Crystal record: InGaS3 (R32)

The starting structure is that of In2O3 (R-3c), with O replaced by S and half of the In replaced by Ga in one ordered arrangement.

The geometry is from PBEsol (GPAW, 550 eV cutoff) under symmetry constraints. Values from the machine-learned potential SevenNet-l3i5 follow a separate relaxation.

Computing times, on virtual CPUs of a shared server
Method | k-points | One run
PBEsol (GPAW) | 5×5×5 | 3.6 min on 2 CPUs
mBJ (VASP) | 5×5×5 | not given
HSE06 (VASP) | 3×3×3 | not given
SevenNet-l3i5 | n/a | under 1 s on 1 CPU
One run is the wall time to compute the 10-atom cell from scratch, at fixed geometry with those k-points, plus any analysis of its bands, orbitals and charges, which differs between methods.

The formation energy's elemental references include the S8 molecule.

data_InGaS3
_symmetry_space_group_name_H-M 'R32'
_symmetry_Int_Tables_number 155
_cell_length_a 6.369
_cell_length_b 6.369
_cell_length_c 17.055
_cell_angle_alpha 90
_cell_angle_beta 90
_cell_angle_gamma 120
loop_
_atom_site_label
_atom_site_fract_x
_atom_site_fract_y
_atom_site_fract_z
S1 0 0.6846 0.5
S2 0 0.2836 0
Ga1 0 0 0.1039
In1 0 0 0.3952

In has 6 S at 2.53 to 2.69 Å; Ga has 6 S at 2.43 to 2.53 Å.

Property | Method and value
Formation energy (eV/atom) | PBEsol gives −0.580, SevenNet-l3i5 gives −0.478
Bulk modulus (GPa) | PBEsol gives 89, SevenNet-l3i5 gives 77
Shear modulus (GPa) | PBEsol gives 29, SevenNet-l3i5 gives 18

A sample of this composition has been made, with a cell that fits P65 (Toksumakov et al., 2022).

At 0 K, PBEsol finds no imaginary vibration at the zone centre.